Ti3CoZn2 (P4/mmm)

The starting structure is a calculated one from the Alexandria database (agm005705989).

Method
The geometry is from r2SCAN (VASP, 450 eV cutoff) under symmetry constraints. Single-point runs followed with OFR2 (VASP). Values from PBEsol (VASP) and the machine-learned potential MACE-MPA-0 follow a separate relaxation.

Computing times, on virtual CPUs of a shared Intel Xeon server
Method | k-points | One run
r2SCAN (VASP) | 12×12×4 | not given
PBEsol (VASP) | 12×12×4 | not given
OFR2 (VASP) | 12×12×4 | not given
TASK (VASP) | 12×12×4 | not given
MACE-MPA-0 | n/a | under 1 s on 1 CPU
PBEsol+DMFT (w2dynamics) | 12×12×4 | 13 min on 8 CPUs
One run is the wall time to compute the 6-atom cell from scratch, at fixed geometry with those k-points, plus any analysis of its bands, orbitals and charges, which differs between methods. DMFT's k-points and times are for primitive cells, which can have fewer atoms, and one run covers its bands and all the iterations of its loop.

The properties listed below are for a state with no moment on Co. OFR2 is an orbital-free form of r2SCAN, made for metals, which takes the density's Laplacian in place of the kinetic energy density. The density of states is a broadened average over interpolated bands, and can be 20% or more from the value at the Fermi level itself.

Structure
The crystal is tetragonal (P4/mmm). Its primitive cell in fractional coordinates:
a, b, c = 3.045, 3.045, 9.334 Å; α, β, γ = 90°, 90°, 90°
Ti 0 0 0
Ti 0 0 0.3487
Ti 0 0 0.6513
Co 0.5 0.5 0.5
Zn 0.5 0.5 0.1746
Zn 0.5 0.5 0.8254

Properties
Property | r2SCAN | PBEsol | MACE-MPA-0 | OFR2
Formation energy (eV/atom) | −0.232 | −0.265 | −0.243 | n/a
Volume per atom (Å³) | 14.43 | 14.11 | 14.76 | n/a
Bulk modulus (GPa) | n/a | 144 | 124 | n/a
Density of states at E_F (states/eV per atom) | 0.71 | 0.77 | n/a | 0.77
Shear modulus (GPa) | n/a | 36 | 33 | n/a
Debye temperature from elasticity (K) | n/a | 325 | 315 | n/a
Highest phonon at Γ (cm⁻¹) | n/a | 293 | 235 | n/a

It has no band gap in r2SCAN, and the states at the Fermi level are mainly Ti d and Co d. Dynamical mean-field theory (PBEsol+DMFT in w2dynamics; U = 7.3 eV and J = 0.88 eV on Co d; U = 3.7 eV and J = 0.57 eV on Ti d) describes the paramagnet at 600 K. Such results depend on U and J. The paramagnet is a Fermi liquid. It has a mass enhancement of 1.4 and no large unscreened d moment.

Stability
At 0 K, PBEsol finds no imaginary vibration at the zone centre.